Relaxed structures: HfRh4Zn2Al

In HfRh4Zn2Al, one Al atom in 4 was replaced by Ge, Cd or In. All runs used one cell of 32 atoms, in which the atoms and the lattice relaxed.

HfRh4Zn2Al (P4/mmm), relaxed in r2SCAN+D3(BJ):
{"group": "P4/mmm", "cell": {"a": 4.268, "c": 6.123}, "sites": [["Al", "1d", 0.5, 0.5, 0.5], ["Hf", "1a", 0, 0, 0], ["Rh", "4i", 0, 0.5, 0.2625], ["Zn", "1b", 0, 0, 0.5], ["Zn", "1c", 0.5, 0.5, 0]]}

Ge substituting for Al in HfRh4Zn2Al (P4/mmm), 1 in 4, relaxed in r2SCAN:
{"group": "I4/mmm", "cell": {"a": 8.571, "c": 12.338}, "sites": [["Al", "2b", 0, 0, 0.5], ["Al", "4c", 0, 0.5, 0], ["Ge", "2a", 0, 0, 0], ["Hf", "8f", 0.25, 0.25, 0.25], ["Rh", "16n", 0, 0.2469, 0.118], ["Rh", "16n", 0, 0.251, 0.3809], ["Zn", "4d", 0, 0.5, 0.25], ["Zn", "4e", 0, 0, 0.2538], ["Zn", "8h", 0.2472, 0.2472, 0.5]]}

Ge substituting for Al in HfRh4Zn2Al (P4/mmm), 1 in 4, relaxed in PBEsol:
{"group": "I4/mmm", "cell": {"a": 8.533, "c": 12.298}, "sites": [["Al", "2a", 0, 0, 0], ["Al", "4c", 0, 0.5, 0], ["Ge", "2b", 0, 0, 0.5], ["Hf", "8f", 0.25, 0.25, 0.25], ["Rh", "16n", 0, 0.2469, 0.382], ["Rh", "16n", 0, 0.251, 0.1191], ["Zn", "4d", 0, 0.5, 0.25], ["Zn", "4e", 0, 0, 0.2465], ["Zn", "8h", 0.2474, 0.2474, 0]]}

Ge substituting for Al in HfRh4Zn2Al (P4/mmm), 1 in 4, relaxed in r2SCAN+D3(BJ):
{"group": "I4/mmm", "cell": {"a": 8.528, "c": 12.28}, "sites": [["Al", "2a", 0, 0, 0], ["Al", "4c", 0, 0.5, 0], ["Ge", "2b", 0, 0, 0.5], ["Hf", "8f", 0.25, 0.25, 0.25], ["Rh", "16n", 0, 0.247, 0.382], ["Rh", "16n", 0, 0.251, 0.1191], ["Zn", "4d", 0, 0.5, 0.25], ["Zn", "4e", 0, 0, 0.2463], ["Zn", "8h", 0.2472, 0.2472, 0]]}

Ge substituting for Al in HfRh4Zn2Al (P4/mmm), 1 in 4, relaxed in HSE06:
{"group": "I4/mmm", "cell": {"a": 8.58, "c": 12.313}, "sites": [["Al", "2a", 0, 0, 0], ["Al", "4c", 0, 0.5, 0], ["Ge", "2b", 0, 0, 0.5], ["Hf", "8f", 0.25, 0.25, 0.25], ["Rh", "16n", 0, 0.2468, 0.3819], ["Rh", "16n", 0, 0.2509, 0.1191], ["Zn", "4d", 0, 0.5, 0.25], ["Zn", "4e", 0, 0, 0.2465], ["Zn", "8h", 0.2473, 0.2473, 0]]}

Cd substituting for Al in HfRh4Zn2Al (P4/mmm), 1 in 4, relaxed in r2SCAN:
{"group": "I4/mmm", "cell": {"a": 8.646, "c": 12.278}, "sites": [["Al", "2b", 0, 0, 0.5], ["Al", "4c", 0, 0.5, 0], ["Cd", "2a", 0, 0, 0], ["Hf", "8f", 0.25, 0.25, 0.25], ["Rh", "16n", 0, 0.2487, 0.381], ["Rh", "16n", 0, 0.2586, 0.1217], ["Zn", "4d", 0, 0.5, 0.25], ["Zn", "4e", 0, 0, 0.249], ["Zn", "8h", 0.2493, 0.2493, 0]]}

Cd substituting for Al in HfRh4Zn2Al (P4/mmm), 1 in 4, relaxed in PBEsol:
{"group": "I4/mmm", "cell": {"a": 8.608, "c": 12.231}, "sites": [["Al", "2a", 0, 0, 0], ["Al", "4c", 0, 0.5, 0], ["Cd", "2b", 0, 0, 0.5], ["Hf", "8f", 0.25, 0.25, 0.25], ["Rh", "16n", 0, 0.2488, 0.119], ["Rh", "16n", 0, 0.2582, 0.3784], ["Zn", "4d", 0, 0.5, 0.25], ["Zn", "4e", 0, 0, 0.2512], ["Zn", "8h", 0.2492, 0.2492, 0.5]]}

Cd substituting for Al in HfRh4Zn2Al (P4/mmm), 1 in 4, relaxed in r2SCAN+D3(BJ):
{"group": "I4/mmm", "cell": {"a": 8.603, "c": 12.217}, "sites": [["Al", "2b", 0, 0, 0.5], ["Al", "4c", 0, 0.5, 0], ["Cd", "2a", 0, 0, 0], ["Hf", "8f", 0.25, 0.25, 0.25], ["Rh", "16n", 0, 0.2487, 0.3811], ["Rh", "16n", 0, 0.2584, 0.1216], ["Zn", "4d", 0, 0.5, 0.25], ["Zn", "4e", 0, 0, 0.2489], ["Zn", "8h", 0.2493, 0.2493, 0]]}

Cd substituting for Al in HfRh4Zn2Al (P4/mmm), 1 in 4, relaxed in HSE06:
{"group": "I4/mmm", "cell": {"a": 8.657, "c": 12.26}, "sites": [["Al", "2b", 0, 0, 0.5], ["Al", "4c", 0, 0.5, 0], ["Cd", "2a", 0, 0, 0], ["Hf", "8f", 0.25, 0.25, 0.25], ["Rh", "16n", 0, 0.2486, 0.3809], ["Rh", "16n", 0, 0.259, 0.1218], ["Zn", "4d", 0, 0.5, 0.25], ["Zn", "4e", 0, 0, 0.2487], ["Zn", "8h", 0.2491, 0.2491, 0]]}

In substituting for Al in HfRh4Zn2Al (P4/mmm), 1 in 4, relaxed in r2SCAN:
{"group": "I4/mmm", "cell": {"a": 8.633, "c": 12.326}, "sites": [["Al", "2a", 0, 0, 0], ["Al", "4c", 0, 0.5, 0], ["Hf", "8f", 0.25, 0.25, 0.25], ["In", "2b", 0, 0, 0.5], ["Rh", "16n", 0, 0.2494, 0.1191], ["Rh", "16n", 0, 0.2568, 0.3788], ["Zn", "4d", 0, 0.5, 0.25], ["Zn", "4e", 0, 0, 0.2489], ["Zn", "8h", 0.2491, 0.2491, 0]]}

In substituting for Al in HfRh4Zn2Al (P4/mmm), 1 in 4, relaxed in PBEsol:
{"group": "I4/mmm", "cell": {"a": 8.596, "c": 12.281}, "sites": [["Al", "2a", 0, 0, 0], ["Al", "4c", 0, 0.5, 0], ["Hf", "8f", 0.25, 0.25, 0.25], ["In", "2b", 0, 0, 0.5], ["Rh", "16n", 0, 0.2494, 0.1191], ["Rh", "16n", 0, 0.2566, 0.3788], ["Zn", "4d", 0, 0.5, 0.25], ["Zn", "4e", 0, 0, 0.2491], ["Zn", "8h", 0.2492, 0.2492, 0]]}

In substituting for Al in HfRh4Zn2Al (P4/mmm), 1 in 4, relaxed in r2SCAN+D3(BJ):
{"group": "I4/mmm", "cell": {"a": 8.59, "c": 12.268}, "sites": [["Al", "2a", 0, 0, 0], ["Al", "4c", 0, 0.5, 0], ["Hf", "8f", 0.25, 0.25, 0.25], ["In", "2b", 0, 0, 0.5], ["Rh", "16n", 0, 0.2494, 0.119], ["Rh", "16n", 0, 0.2567, 0.3788], ["Zn", "4d", 0, 0.5, 0.25], ["Zn", "4e", 0, 0, 0.249], ["Zn", "8h", 0.2492, 0.2492, 0]]}

In substituting for Al in HfRh4Zn2Al (P4/mmm), 1 in 4, relaxed in HSE06:
{"group": "I4/mmm", "cell": {"a": 8.642, "c": 12.31}, "sites": [["Al", "2a", 0, 0, 0], ["Al", "4c", 0, 0.5, 0], ["Hf", "8f", 0.25, 0.25, 0.25], ["In", "2b", 0, 0, 0.5], ["Rh", "16n", 0, 0.2494, 0.1192], ["Rh", "16n", 0, 0.2568, 0.3788], ["Zn", "4d", 0, 0.5, 0.25], ["Zn", "4e", 0, 0, 0.249], ["Zn", "8h", 0.2492, 0.2492, 0]]}
